Crystal record: Ti6FeCo3Zn2 (I4mm)

This crystal was built from Ti3Fe2Zn (P4/mmm) by replacing 75% of the Fe by Co in an ordered pattern.

The geometry is from r2SCAN (VASP, 450 eV cutoff) under symmetry constraints. Values from PBEsol (VASP) and the machine-learned potential PET-OMat-S follow a separate relaxation.

Computing times, on virtual CPUs of a shared Intel Xeon server
Method | k-points | One run
r2SCAN (VASP) | 8×8×8 | 9.6 min on 16 CPUs
PBEsol (VASP) | 8×8×8 | 3.9 min on 12 CPUs
PET-OMat-S | n/a | under 1 s on 1 CPU
One run is the wall time to compute the 12-atom cell from scratch, at fixed geometry with those k-points, plus any analysis of its bands, orbitals and charges, which differs between methods.

r2SCAN tends to overstate a metal's moments. The density of states is a broadened average over interpolated bands, and can be 20% or more from the value at the Fermi level itself. The spins were started parallel, and another order may lie lower.

Tetragonal, I4mm (No. 107), with a = 4.267 Å, c = 18.471 Å
Ti 4b (0, 1/2, 0.4993), 4b (0, 1/2, 0.1598), 4b (0, 1/2, 0.3410)
Co 2a (0, 0, 0.0812), 2a (0, 0, 0.5811), 2a (0, 0, 0.4188)
Fe 2a (0, 0, 0.9185)
Zn 2a (0, 0, 0.2502), 2a (0, 0, 0.7501)

Property | Method and value
Formation energy (eV/atom) | PBEsol gives −0.344, PET-OMat-S gives −0.323
Spin moment per atom (μB) | PBEsol gives 0.11
Volume per atom (Å³) | PBEsol gives 13.33, PET-OMat-S gives 13.95
Bulk modulus (GPa) | PET-OMat-S gives 139
Density of states within 0.4 eV of E_F (states/eV per atom) | PBEsol gives 0.96

At 0 K, PET-OMat-S finds no imaginary vibration in a supercell of 48 atoms.